Relaxed structures: Mo4Cr3

In Mo4Cr3, one Cr atom in 15 (8-fold site) was replaced by Fe, Sb or W. All runs used one cell of 35 atoms, in which the atoms and the lattice relaxed.

Mo4Cr3 (I4/mmm), relaxed in HSE06:
{"group": "I4/mmm", "cell": {"a": 3.018, "c": 21.071}, "sites": [["Cr", "2a", 0, 0, 0], ["Cr", "4e", 0, 0, 0.2831], ["Mo", "4e", 0, 0, 0.1478], ["Mo", "4e", 0, 0, 0.4301]]}

Mo4Cr3 (I4/mmm), relaxed in HSE12s:
{"group": "I4/mmm", "cell": {"a": 3.013, "c": 21.05}, "sites": [["Cr", "2a", 0, 0, 0], ["Cr", "4e", 0, 0, 0.2831], ["Mo", "4e", 0, 0, 0.148], ["Mo", "4e", 0, 0, 0.4304]]}

Fe substituting for Cr (8-fold site) in Mo4Cr3 (I4/mmm), 1 in 15, spin-polarized, relaxed in r2SCAN:
{"group": "I4/m", "cell": {"a": 6.781, "c": 21.18}, "sites": [["Cr", "4e", 0, 0, 0.2831], ["Cr", "8h", 0.1023, 0.7002, 0.5], ["Cr", "16i", 0.0999, 0.6997, 0.2168], ["Fe", "2a", 0, 0, 0], ["Mo", "4e", 0, 0, 0.147], ["Mo", "4e", 0, 0, 0.4296], ["Mo", "16i", 0.1006, 0.7002, 0.3524], ["Mo", "16i", 0.1007, 0.6984, 0.0706]]}

Fe substituting for Cr (8-fold site) in Mo4Cr3 (I4/mmm), 1 in 15, spin-polarized, relaxed in PBEsol:
{"group": "I4/m", "cell": {"a": 6.735, "c": 21.034}, "sites": [["Cr", "4e", 0, 0, 0.2831], ["Cr", "8h", 0.1027, 0.7003, 0.5], ["Cr", "16i", 0.0999, 0.6998, 0.2167], ["Fe", "2a", 0, 0, 0], ["Mo", "4e", 0, 0, 0.147], ["Mo", "4e", 0, 0, 0.4295], ["Mo", "16i", 0.1002, 0.6989, 0.0706], ["Mo", "16i", 0.1009, 0.7002, 0.3524]]}

Sb substituting for Cr (8-fold site) in Mo4Cr3 (I4/mmm), 1 in 15, relaxed in r2SCAN:
{"group": "I4/m", "cell": {"a": 6.82, "c": 21.307}, "sites": [["Cr", "4e", 0, 0, 0.2829], ["Cr", "8h", 0.1028, 0.7031, 0.5], ["Cr", "16i", 0.0995, 0.6985, 0.2175], ["Mo", "4e", 0, 0, 0.1479], ["Mo", "4e", 0, 0, 0.4293], ["Mo", "16i", 0.0992, 0.7015, 0.3518], ["Mo", "16i", 0.1046, 0.6907, 0.0736], ["Sb", "2a", 0, 0, 0]]}

Sb substituting for Cr (8-fold site) in Mo4Cr3 (I4/mmm), 1 in 15, relaxed in PBEsol:
{"group": "I4/m", "cell": {"a": 6.775, "c": 21.182}, "sites": [["Cr", "4e", 0, 0, 0.283], ["Cr", "8h", 0.1018, 0.7041, 0.5], ["Cr", "16i", 0.0997, 0.6985, 0.2175], ["Mo", "4e", 0, 0, 0.1484], ["Mo", "4e", 0, 0, 0.429], ["Mo", "16i", 0.0996, 0.7016, 0.3517], ["Mo", "16i", 0.1044, 0.6909, 0.0736], ["Sb", "2a", 0, 0, 0]]}

Sb substituting for Cr (8-fold site) in Mo4Cr3 (I4/mmm), 1 in 15, relaxed in HSE06:
{"group": "I4/m", "cell": {"a": 6.785, "c": 21.216}, "sites": [["Cr", "4e", 0, 0, 0.2827], ["Cr", "8h", 0.1039, 0.7019, 0.5], ["Cr", "16i", 0.0993, 0.6982, 0.2179], ["Mo", "4e", 0, 0, 0.1476], ["Mo", "4e", 0, 0, 0.43], ["Mo", "16i", 0.0982, 0.7014, 0.3517], ["Mo", "16i", 0.1055, 0.69, 0.0735], ["Sb", "2a", 0, 0, 0]]}

Sb substituting for Cr (8-fold site) in Mo4Cr3 (I4/mmm), 1 in 15, relaxed in HSE12s:
{"group": "I4/m", "cell": {"a": 6.775, "c": 21.197}, "sites": [["Cr", "4e", 0, 0, 0.2825], ["Cr", "8h", 0.1041, 0.7012, 0.5], ["Cr", "16i", 0.0994, 0.6986, 0.2181], ["Mo", "4e", 0, 0, 0.1475], ["Mo", "4e", 0, 0, 0.4304], ["Mo", "16i", 0.098, 0.7013, 0.3515], ["Mo", "16i", 0.1057, 0.6895, 0.0733], ["Sb", "2a", 0, 0, 0]]}

W substituting for Cr (8-fold site) in Mo4Cr3 (I4/mmm), 1 in 15, relaxed in r2SCAN:
{"group": "I4/m", "cell": {"a": 6.803, "c": 21.237}, "sites": [["Cr", "4e", 0, 0, 0.2832], ["Cr", "8h", 0.0983, 0.7011, 0.5], ["Cr", "16i", 0.1001, 0.6998, 0.217], ["Mo", "4e", 0, 0, 0.1481], ["Mo", "4e", 0, 0, 0.4296], ["Mo", "16i", 0.0997, 0.7004, 0.3522], ["Mo", "16i", 0.1018, 0.6964, 0.0716], ["W", "2a", 0, 0, 0]]}

W substituting for Cr (8-fold site) in Mo4Cr3 (I4/mmm), 1 in 15, relaxed in PBEsol:
{"group": "I4/m", "cell": {"a": 6.76, "c": 21.102}, "sites": [["Cr", "4e", 0, 0, 0.2832], ["Cr", "8h", 0.0984, 0.7013, 0.5], ["Cr", "16i", 0.1001, 0.6997, 0.217], ["Mo", "4e", 0, 0, 0.1482], ["Mo", "4e", 0, 0, 0.4294], ["Mo", "16i", 0.0998, 0.7004, 0.3521], ["Mo", "16i", 0.1018, 0.6964, 0.0718], ["W", "2a", 0, 0, 0]]}

W substituting for Cr (8-fold site) in Mo4Cr3 (I4/mmm), 1 in 15, relaxed in HSE06:
{"group": "I4/m", "cell": {"a": 6.772, "c": 21.138}, "sites": [["Cr", "4e", 0, 0, 0.2831], ["Cr", "8h", 0.0984, 0.7009, 0.5], ["Cr", "16i", 0.1, 0.6997, 0.2171], ["Mo", "4e", 0, 0, 0.1484], ["Mo", "4e", 0, 0, 0.4302], ["Mo", "16i", 0.0995, 0.7003, 0.3519], ["Mo", "16i", 0.1021, 0.6959, 0.0713], ["W", "2a", 0, 0, 0]]}

W substituting for Cr (8-fold site) in Mo4Cr3 (I4/mmm), 1 in 15, relaxed in HSE12s:
{"group": "I4/m", "cell": {"a": 6.761, "c": 21.124}, "sites": [["Cr", "4e", 0, 0, 0.283], ["Cr", "8h", 0.0988, 0.7007, 0.5], ["Cr", "16i", 0.0999, 0.6999, 0.2172], ["Mo", "4e", 0, 0, 0.1486], ["Mo", "4e", 0, 0, 0.4305], ["Mo", "16i", 0.0995, 0.7002, 0.3517], ["Mo", "16i", 0.1022, 0.6956, 0.0711], ["W", "2a", 0, 0, 0]]}
